Relaxed structures: Mg2ScBiO6

In Mg2ScBiO6, every Sc atom was replaced by As, La or Lu. Each began in the structure of Mg2ScBiO6, and the atoms and the lattice relaxed within its symmetry.

Mg2ScBiO6 (R3), relaxed in PBEsol (VASP):
{"group": "R3", "cell": {"a": 5.301, "c": 14.225}, "sites": [["Bi", "3a", 0, 0, 0.9997], ["Mg", "3a", 0, 0, 0.2076], ["Mg", "3a", 0, 0, 0.7073], ["O", "9b", 0.0338, 0.6693, 0.769], ["O", "9b", 0.0366, 0.3672, 0.2688], ["Sc", "3a", 0, 0, 0.4953]]}

Mg2ScBiO6 (R3), relaxed in MS0 (VASP):
{"group": "R3", "cell": {"a": 5.309, "c": 14.285}, "sites": [["Bi", "3a", 0, 0, 0.0001], ["Mg", "3a", 0, 0, 0.2927], ["Mg", "3a", 0, 0, 0.7934], ["O", "9b", 0.005, 0.3018, 0.3979], ["O", "9b", 0.0064, 0.7025, 0.8978], ["Sc", "3a", 0, 0, 0.5035]]}

Mg2ScBiO6 (R3), relaxed in HSE06 (VASP):
{"group": "R3", "cell": {"a": 5.284, "c": 14.228}, "sites": [["Bi", "3a", 0, 0, 0.0008], ["Mg", "3a", 0, 0, 0.2081], ["Mg", "3a", 0, 0, 0.7073], ["O", "9b", 0.002, 0.3027, 0.6023], ["O", "9b", 0.0346, 0.6685, 0.768], ["Sc", "3a", 0, 0, 0.4962]]}

Mg2ScBiO6 (R3), relaxed in HSEsol (VASP):
{"group": "R3", "cell": {"a": 5.251, "c": 14.113}, "sites": [["Bi", "3a", 0, 0, 0.9994], ["Mg", "3a", 0, 0, 0.2925], ["Mg", "3a", 0, 0, 0.7919], ["O", "9b", 0.0019, 0.7016, 0.8986], ["O", "9b", 0.0331, 0.3647, 0.0644], ["Sc", "3a", 0, 0, 0.5038]]}

Mg2AsBiO6 (R3), relaxed in PBEsol (VASP):
{"group": "R3", "cell": {"a": 5.245, "c": 14.352}, "sites": [["As", "3a", 0, 0, 0.5076], ["Bi", "3a", 0, 0, 0.9836], ["Mg", "3a", 0, 0, 0.1962], ["Mg", "3a", 0, 0, 0.7138], ["O", "9b", 0.029, 0.6726, 0.1122], ["O", "9b", 0.0808, 0.3742, 0.2618]]}

Mg2AsBiO6 (R3), relaxed in MS0 (VASP):
{"group": "R3", "cell": {"a": 5.242, "c": 14.405}, "sites": [["As", "3a", 0, 0, 0.5075], ["Bi", "3a", 0, 0, 0.9838], ["Mg", "3a", 0, 0, 0.1959], ["Mg", "3a", 0, 0, 0.7134], ["O", "9b", 0.0277, 0.671, 0.1126], ["O", "9b", 0.0798, 0.3737, 0.2616]]}

Mg2AsBiO6 (R3), relaxed in HSE06 (VASP):
{"group": "R3", "cell": {"a": 5.22, "c": 14.391}, "sites": [["As", "3a", 0, 0, 0.508], ["Bi", "3a", 0, 0, 0.9834], ["Mg", "3a", 0, 0, 0.1957], ["Mg", "3a", 0, 0, 0.7148], ["O", "9b", 0.0314, 0.6705, 0.1131], ["O", "9b", 0.0783, 0.3762, 0.2606]]}

Mg2AsBiO6 (R3), relaxed in HSEsol (VASP):
{"group": "R3", "cell": {"a": 5.189, "c": 14.267}, "sites": [["As", "3a", 0, 0, 0.5081], ["Bi", "3a", 0, 0, 0.9836], ["Mg", "3a", 0, 0, 0.1958], ["Mg", "3a", 0, 0, 0.7145], ["O", "9b", 0.0312, 0.6709, 0.1128], ["O", "9b", 0.0793, 0.376, 0.2609]]}

Mg2LaBiO6 (R3), relaxed in PBEsol (VASP):
{"group": "R3", "cell": {"a": 5.492, "c": 14.416}, "sites": [["Bi", "3a", 0, 0, 0], ["La", "3a", 0, 0, 0.5258], ["Mg", "3a", 0, 0, 0.2984], ["Mg", "3a", 0, 0, 0.7919], ["O", "9b", 0.0133, 0.3631, 0.0574], ["O", "9b", 0.023, 0.6019, 0.5628]]}

Mg2LaBiO6 (R3), relaxed in MS0 (VASP):
{"group": "R3", "cell": {"a": 5.5, "c": 14.455}, "sites": [["Bi", "3a", 0, 0, 0.0003], ["La", "3a", 0, 0, 0.5273], ["Mg", "3a", 0, 0, 0.2984], ["Mg", "3a", 0, 0, 0.7925], ["O", "9b", 0.011, 0.3636, 0.0567], ["O", "9b", 0.0226, 0.6022, 0.5628]]}

Mg2LaBiO6 (R3), relaxed in HSE06 (VASP):
{"group": "R3", "cell": {"a": 5.481, "c": 14.506}, "sites": [["Bi", "3a", 0, 0, 0.9987], ["La", "3a", 0, 0, 0.5238], ["Mg", "3a", 0, 0, 0.2983], ["Mg", "3a", 0, 0, 0.7915], ["O", "9b", 0.0104, 0.3218, 0.3906], ["O", "9b", 0.0249, 0.6045, 0.5643]]}

Mg2LaBiO6 (R3), relaxed in HSEsol (VASP):
{"group": "R3", "cell": {"a": 5.443, "c": 14.351}, "sites": [["Bi", "3a", 0, 0, 0.9991], ["La", "3a", 0, 0, 0.5249], ["Mg", "3a", 0, 0, 0.2985], ["Mg", "3a", 0, 0, 0.7916], ["O", "9b", 0.0115, 0.3216, 0.3905], ["O", "9b", 0.0246, 0.6022, 0.5638]]}

Mg2LuBiO6 (R3), relaxed in PBEsol (VASP):
{"group": "R3", "cell": {"a": 5.377, "c": 14.402}, "sites": [["Bi", "3a", 0, 0, 0.9997], ["Lu", "3a", 0, 0, 0.508], ["Mg", "3a", 0, 0, 0.2941], ["Mg", "3a", 0, 0, 0.7924], ["O", "9b", 0.0053, 0.3057, 0.3961], ["O", "9b", 0.0219, 0.7173, 0.8981]]}

Mg2LuBiO6 (R3), relaxed in MS0 (VASP):
{"group": "R3", "cell": {"a": 5.374, "c": 14.434}, "sites": [["Bi", "3a", 0, 0, 0.0002], ["Lu", "3a", 0, 0, 0.4918], ["Mg", "3a", 0, 0, 0.207], ["Mg", "3a", 0, 0, 0.7057], ["O", "9b", 0.0337, 0.3592, 0.2709], ["O", "9b", 0.0506, 0.6897, 0.7686]]}

Mg2LuBiO6 (R3), relaxed in HSE06 (VASP):
{"group": "R3", "cell": {"a": 5.365, "c": 14.432}, "sites": [["Bi", "3a", 0, 0, 0.0014], ["Lu", "3a", 0, 0, 0.4928], ["Mg", "3a", 0, 0, 0.2081], ["Mg", "3a", 0, 0, 0.7058], ["O", "9b", 0.0261, 0.3586, 0.271], ["O", "9b", 0.0522, 0.6887, 0.7673]]}

Mg2LuBiO6 (R3), relaxed in HSEsol (VASP):
{"group": "R3", "cell": {"a": 5.33, "c": 14.304}, "sites": [["Bi", "3a", 0, 0, 0.0011], ["Lu", "3a", 0, 0, 0.4925], ["Mg", "3a", 0, 0, 0.208], ["Mg", "3a", 0, 0, 0.7058], ["O", "9b", 0.0271, 0.3593, 0.271], ["O", "9b", 0.0525, 0.6888, 0.7676]]}

Mg2AsBiO6 (R3), held on the lattice of Mg2ScBiO6, relaxed in r2SCAN (VASP):
{"group": "R3", "cell": {"a": 5.296, "c": 14.248}, "sites": [["As", "3a", 0, 0, 0.4926], ["Bi", "3a", 0, 0, 0.0175], ["Mg", "3a", 0, 0, 0.2862], ["Mg", "3a", 0, 0, 0.8025], ["O", "9b", 0.0037, 0.6975, 0.5541], ["O", "9b", 0.0376, 0.2899, 0.4052]]}

Mg2AsBiO6 (R3), held on the lattice of Mg2ScBiO6, relaxed in PBEsol (VASP):
{"group": "R3", "cell": {"a": 5.301, "c": 14.225}, "sites": [["As", "3a", 0, 0, 0.5072], ["Bi", "3a", 0, 0, 0.9834], ["Mg", "3a", 0, 0, 0.198], ["Mg", "3a", 0, 0, 0.7138], ["O", "9b", 0.0304, 0.6735, 0.1117], ["O", "9b", 0.0807, 0.3764, 0.2619]]}

Mg2AsBiO6 (R3), held on the lattice of Mg2ScBiO6, relaxed in MS0 (VASP):
{"group": "R3", "cell": {"a": 5.309, "c": 14.286}, "sites": [["As", "3a", 0, 0, 0.493], ["Bi", "3a", 0, 0, 0.0164], ["Mg", "3a", 0, 0, 0.2866], ["Mg", "3a", 0, 0, 0.8021], ["O", "9b", 0.0052, 0.696, 0.5545], ["O", "9b", 0.0367, 0.2904, 0.405]]}

Mg2AsBiO6 (R3), held on the lattice of Mg2ScBiO6, relaxed in HSE06 (VASP):
{"group": "R3", "cell": {"a": 5.284, "c": 14.229}, "sites": [["As", "3a", 0, 0, 0.5075], ["Bi", "3a", 0, 0, 0.9833], ["Mg", "3a", 0, 0, 0.1979], ["Mg", "3a", 0, 0, 0.7145], ["O", "9b", 0.0332, 0.6716, 0.1125], ["O", "9b", 0.0786, 0.3788, 0.2608]]}

Mg2AsBiO6 (R3), held on the lattice of Mg2ScBiO6, relaxed in HSEsol (VASP):
{"group": "R3", "cell": {"a": 5.251, "c": 14.113}, "sites": [["As", "3a", 0, 0, 0.4924], ["Bi", "3a", 0, 0, 0.0165], ["Mg", "3a", 0, 0, 0.2856], ["Mg", "3a", 0, 0, 0.802], ["O", "9b", 0.0054, 0.6996, 0.5545], ["O", "9b", 0.0342, 0.2881, 0.4056]]}
